Relaxed structures: MnFeAl2

In MnFeAl2, a fraction x of the Fe atoms was replaced by Ni. Every composition used one cell of 12 atoms with 3 of these sites, and the atoms and the lattice relaxed.

Mn3Fe2NiAl6 (Cmmm), spin-polarized, relaxed in r2SCAN (doubtful):
{"group": "Cmmm", "cell": {"a": 4.034, "b": 12.104, "c": 6.157}, "sites": [["Al", "4l", 0, 0.5, 0.2712], ["Al", "8n", 0, 0.169, 0.2739], ["Fe", "4j", 0, 0.3362, 0.5], ["Mn", "2a", 0, 0, 0], ["Mn", "4i", 0, 0.3357, 0], ["Ni", "2d", 0, 0, 0.5]]}

Mn3Fe2NiAl6 (Cmmm), spin-polarized, relaxed in HSE06 (doubtful):
{"group": "Cmmm", "cell": {"a": 4.359, "b": 13.077, "c": 5.86}, "sites": [["Al", "4l", 0, 0.5, 0.2689], ["Al", "8n", 0, 0.1624, 0.2659], ["Fe", "4j", 0, 0.3312, 0.5], ["Mn", "2a", 0, 0, 0], ["Mn", "4i", 0, 0.3334, 0], ["Ni", "2d", 0, 0, 0.5]]}

Mn3FeNi2Al6 (Cmmm), spin-polarized, relaxed in r2SCAN (doubtful):
{"group": "Cmmm", "cell": {"a": 3.926, "b": 11.793, "c": 6.503}, "sites": [["Al", "4k", 0, 0, 0.2692], ["Al", "8n", 0, 0.3346, 0.2683], ["Fe", "2c", 0, 0.5, 0.5], ["Mn", "2b", 0, 0.5, 0], ["Mn", "4i", 0, 0.168, 0], ["Ni", "4j", 0, 0.1684, 0.5]]}

MnNiAl2 (Cmmm), spin-polarized, relaxed in PBEsol:
{"group": "Cmmm", "cell": {"a": 3.928, "b": 3.929, "c": 6.309}, "sites": [["Al", "4l", 0, 0.5, 0.2612], ["Mn", "2a", 0, 0, 0], ["Ni", "2d", 0, 0, 0.5]]}

MnNiAl2 (started in Cmmm), spin-polarized, relaxed in r2SCAN (doubtful):
{"group": "P4/mmm", "cell": {"a": 2.799, "c": 6.48}, "sites": [["Al", "2h", 0.5, 0.5, 0.2702], ["Mn", "1a", 0, 0, 0], ["Ni", "1b", 0, 0, 0.5]]}
